Relaxed structures: GeO2

In GeO2, one Ge atom in 8 was replaced by B, Al or Ga. All runs used one cell of 24 atoms, in which the atoms and the lattice relaxed.

B substituting for Ge in GeO2 (P42/mnm), 1 in 8, relaxed in LDA (Quantum ESPRESSO):
24
Lattice="-4.3957 4.4431 0 -4.399 -4.4457 0 4.3973 0.0013 5.6311" pbc="T T T"
Ge -4.43 -0.046 0.005
O -1.402 -1.318 0.159
B -2.066 -1.292 1.405
O -3.403 -0.953 1.405
O -5.219 0.711 1.405
O -0.855 0.855 1.405
Ge -2.224 2.199 1.405
O -3.535 3.553 1.405
O -1.402 -1.318 2.65
O -3.064 -3.158 2.83
Ge -4.43 -0.046 2.804
Ge 0.064 0.032 2.817
O -3.062 1.307 2.811
O -1.361 3.017 2.858
Ge -2.243 -2.293 4.141
O -0.878 -3.611 4.199
O -3.59 -0.937 4.204
O 0.807 -0.935 4.237
O -0.876 0.833 4.241
Ge -2.242 2.151 4.299
O -1.363 -1.428 5.583
Ge -4.333 0.031 5.624
O -3.063 1.287 5.61
O 1.336 1.308 5.63

Al substituting for Ge in GeO2 (P42/mnm), 1 in 8, relaxed in LDA (Quantum ESPRESSO):
{"group": "Immm", "cell": {"a": 6.18, "b": 6.214, "c": 11.447}, "sites": [["Al", "2d", 0, 0.5, 0], ["Ge", "2b", 0, 0.5, 0.5], ["Ge", "4i", 0, 0, 0.1226], ["Ge", "4i", 0, 0, 0.374], ["Ge", "4j", 0, 0.5, 0.2472], ["O", "4g", 0, 0.1961, 0], ["O", "4h", 0, 0.1948, 0.5], ["O", "8l", 0, 0.1948, 0.2485], ["O", "8m", 0.1937, 0.5, 0.3747], ["O", "8m", 0.1965, 0.5, 0.125]]}

Ga substituting for Ge in GeO2 (P42/mnm), 1 in 8, relaxed in LDA (Quantum ESPRESSO):
{"group": "Immm", "cell": {"a": 6.204, "b": 6.246, "c": 11.508}, "sites": [["Ga", "2d", 0, 0.5, 0], ["Ge", "2b", 0, 0.5, 0.5], ["Ge", "4i", 0, 0, 0.1231], ["Ge", "4i", 0, 0, 0.3735], ["Ge", "4j", 0, 0.5, 0.249], ["O", "4g", 0, 0.1913, 0], ["O", "4h", 0, 0.1937, 0.5], ["O", "8l", 0, 0.1948, 0.2481], ["O", "8m", 0.1931, 0.5, 0.3753], ["O", "8m", 0.1995, 0.5, 0.1296]]}
